Relaxed structures: InAs

In InAs, one As atom in 16 was replaced by N, P or Se. All runs used one cell of 32 atoms, in which the atoms and the lattice relaxed.

N substituting for As in InAs (F-43m), 1 in 16, relaxed in PBE (VASP):
{"group": "I-43m", "cell": {"a": 12.224}, "sites": [["As", "6b", 0, 0, 0.5], ["As", "24g", 0.0007, 0.2445, 0.7555], ["In", "8c", 0.1073, 0.1073, 0.8927], ["In", "24g", 0.1253, 0.3723, 0.6277], ["N", "2a", 0, 0, 0]]}

P substituting for As in InAs (F-43m), 1 in 16, relaxed in PBE (VASP):
{"group": "I-43m", "cell": {"a": 12.348}, "sites": [["As", "6b", 0, 0, 0.5], ["As", "24g", 0.0002, 0.249, 0.751], ["In", "8c", 0.1218, 0.1218, 0.8782], ["In", "24g", 0.1251, 0.3745, 0.6255], ["P", "2a", 0, 0, 0]]}

Se substituting for As in InAs (F-43m), 1 in 16, relaxed in PBE (VASP):
{"group": "I-43m", "cell": {"a": 12.429}, "sites": [["As", "6b", 0, 0, 0.5], ["As", "24g", 0.0015, 0.2504, 0.2504], ["In", "8c", 0.1299, 0.1299, 0.8701], ["In", "24g", 0.1242, 0.3752, 0.6248], ["Se", "2a", 0, 0, 0]]}
